Relaxed structures: CuInO2

Biaxial strain was applied to CuInO2 in the (0001) plane. Positive strain is tensile. The atoms and the rest of the lattice relaxed, so that the only stress is the imposed one.

CuInO2 (P63/mmc), +1.2% biaxial strain in the (0001) plane, relaxed in PBE:
{"group": "P6_3/mmc", "cell": {"a": 3.4, "c": 11.56}, "sites": [["Cu", "2c", "1/3", "2/3", 0.25], ["In", "2a", 0, 0, 0], ["O", "4f", "1/3", "2/3", 0.0905]]}

CuInO2 (P63/mmc), +2.4% biaxial strain in the (0001) plane, relaxed in PBE:
{"group": "P6_3/mmc", "cell": {"a": 3.44, "c": 11.475}, "sites": [["Cu", "2c", "1/3", "2/3", 0.25], ["In", "2a", 0, 0, 0], ["O", "4f", "1/3", "2/3", 0.0896]]}

CuInO2 (P63/mmc), +3.6% biaxial strain in the (0001) plane, relaxed in PBE:
{"group": "P6_3/mmc", "cell": {"a": 3.481, "c": 11.391}, "sites": [["Cu", "2c", "1/3", "2/3", 0.25], ["In", "2a", 0, 0, 0], ["O", "4f", "1/3", "2/3", 0.0886]]}

CuInO2 (P63/mmc), +3.6% biaxial strain in the (0001) plane, other dimensions held, relaxed in PBE:
{"group": "P6_3/mmc", "cell": {"a": 3.481, "c": 11.645}, "sites": [["Cu", "2c", "1/3", "2/3", 0.25], ["In", "2a", 0, 0, 0], ["O", "4f", "1/3", "2/3", 0.0899]]}
